Ba2AgCu (R3m)

The starting structure is a calculated one from the Alexandria database (agm005629761).

Method
Structure relaxed by r2SCAN in our DFT code. Also run on that structure: the hybrid HSE06 (our DFT code). Relaxed separately: PBEsol (our DFT code) and the machine-learned potential PET-OMat-S.

Computing times, on virtual CPUs of a shared AMD EPYC server
Method | k-points | One run
r2SCAN (our DFT code) | 9×9×9 | 1.7 min on 1 CPU
r2SCAN (VASP) | 9×9×9 | not given
PBEsol (our DFT code) | 9×9×9 | 57 s on 1 CPU
r2SCAN+SOC (our DFT code) | 9×9×9 | 2.2 min on 2 CPUs
HSE06 (our DFT code) | 9×9×9 | 80 s on 12 CPUs
PET-OMat-S | n/a | under 1 s on 1 CPU
One run is the wall time to compute the 4-atom cell from scratch, at fixed geometry with those k-points, plus any analysis of its bands, orbitals and charges, which differs between methods.

The Fermi velocity is from interpolated bands, which at times puts it 10 to 20% too low. HSE06 tends to make a metal's bands too wide and its moments too large, so a GGA is often nearer to measurement. The density of states is a broadened average over interpolated bands, and can be 20% or more from the value at the Fermi level itself.

Structure
The crystal is trigonal, R3m (No. 160, hexagonal axes), with a = 4.637 Å, c = 25.125 Å. Its sites are Cu 3a (0, 0, 0.5816); Ag 3a (0, 0, 0.2479); Ba 3a (0, 0, 0.9987), 3a (0, 0, 0.8308).

Properties
Property | r2SCAN | HSE06 | PBEsol | PET-OMat-S
Formation energy (eV/atom) | −0.133 | n/a | −0.117 | −0.149
Volume per atom (Å³) | 38.99 | n/a | 36.51 | 40.56
Bulk modulus (GPa) | n/a | n/a | 18 | 10
Density of states at E_F (states/eV per atom) | 0.68 | 0.55 | 0.68 | n/a
Shear modulus (GPa) | n/a | n/a | 8 | 7
Debye temperature from elasticity (K) | n/a | n/a | 128 | 117
Highest phonon at Γ (cm⁻¹) | n/a | n/a | 152 | 138
Mean Fermi velocity (10⁵ m/s) | 3.7 | 4.3 | 3.7 | n/a

It has no band gap in r2SCAN. It has none in HSE06 either.

Stability
At 0 K, PBEsol finds no imaginary vibration at the zone centre.